Relaxed structures: InGaPAs

Films of InGaPAs with (11-20) faces were cut to different thicknesses. Each has the bulk's composition, and bare surfaces. Indices refer to the conventional cell of the ordered crystal (R3m). The in-plane lattice was held at the bulk's, and all atoms relaxed.

The (11-20) surface of InGaPAs (R3m), 4.1 Å film, relaxed in PBE (VASP):
8
Lattice="7.1703 0.0009 0 -2.3919 6.7612 0 0 0 15.0706" pbc="T T F"
P 3.861 2.477 6.243
As -1.117 5.729 6.285
In 3.437 0.177 7.239
Ga 5.765 3.452 7.213
In 2.241 3.557 7.832
Ga 6.961 0.071 7.858
As 0.079 2.348 8.786
P 2.665 5.857 8.827

The (11-20) surface of InGaPAs (R3m), 6.2 Å film, relaxed in PBE (VASP):
12
Lattice="7.1703 0.0009 0 -2.3919 6.7612 0 0 0 17.1413" pbc="T T F"
P 3.685 2.607 6.249
As -1.325 5.87 6.299
In 3.456 0.138 6.814
Ga 5.753 3.48 6.912
As 0.09 2.365 8.571
In 2.639 3.278 8.571
P 2.639 5.857 8.571
Ga -2.226 6.571 8.571
Ga 5.753 3.48 10.23
In 3.456 0.138 10.327
As -1.325 5.87 10.842
P 3.685 2.607 10.893

The (11-20) surface of InGaPAs (R3m), 8.3 Å film, relaxed in PBE (VASP):
16
Lattice="7.1703 0.0009 0 -2.3919 6.7612 0 0 0 19.2119" pbc="T T F"
P 3.695 2.6 6.204
As -1.328 5.87 6.308
In 3.407 0.181 6.942
Ga 5.709 3.501 6.998
In 2.548 3.335 8.4
Ga -2.318 6.643 8.476
As 0.035 2.409 8.623
P 2.585 5.89 8.641
P 3.781 2.509 10.571
As -1.161 5.79 10.589
Ga -1.122 3.263 10.736
In 1.352 6.715 10.812
Ga 6.905 0.12 12.214
In 2.211 3.561 12.27
As -0.132 2.49 12.904
P 2.499 5.98 13.008
